Crystal record: ZrNbSiN (R3m)

The starting structure is that of ZrTaCN (R3m), with Ta replaced by Nb and C replaced by Si.

LDA: plane-wave DFT, gave the structure
MACE-MPA-0: machine-learned potential, relaxed for itself
r2SCAN: meta-GGA DFT, relaxed for itself

Computing times, on virtual CPUs of a shared Intel Xeon (Granite Rapids) server
Method | k-points | One run
LDA | 12×12×12 | 2.2 min on 1 CPU
r2SCAN | 12×12×12 | 2 min on 1 CPU
MACE-MPA-0 | n/a | under 1 s on 1 CPU
One run is the wall time to compute the 4-atom cell from scratch, at fixed geometry with those k-points, plus any analysis of its bands, orbitals and charges, which differs between methods.

A machine-learned potential finds that this structure, once disturbed, distorts and gains at least 56 meV per atom. The density of states is a broadened average over interpolated bands, and can be 20% or more from the value at the Fermi level itself. The Fermi velocity is from interpolated bands, which at times puts it 10 to 20% too low.

Property | Method and value
Formation energy (eV/atom) | LDA gives −1.064, MACE-MPA-0 gives −0.846, r2SCAN gives −0.895
Volume per atom (Å³) | LDA gives 14.18, MACE-MPA-0 gives 14.84, r2SCAN gives 14.76
Bulk modulus (GPa) | MACE-MPA-0 gives 123
Density of states at E_F (states/eV per atom) | LDA gives 0.38, r2SCAN gives 0.24
Highest phonon at Γ (cm⁻¹) | LDA gives 553, MACE-MPA-0 gives 378
Mean Fermi velocity (10⁵ m/s) | LDA gives 4.2, r2SCAN gives 3.7

It has no band gap in LDA, and the states at the Fermi level are mainly Nb d and Zr d.

At 0 K, LDA finds no imaginary vibration at the zone centre, though MACE-MPA-0 finds it unstable, with imaginary vibration in a supercell of 16 atoms (down to 84i cm⁻¹).

The crystal is trigonal (R3m). Its primitive cell in fractional coordinates:
a, b, c = 3.242, 3.242, 6.506 Å; α, β, γ = 90°, 104.43°, 120°
N 0.9931 0.4965 0.4896
Si 0.0093 0.0047 0.014
Zr 0.455 0.2275 0.6825
Nb 0.5426 0.7713 0.314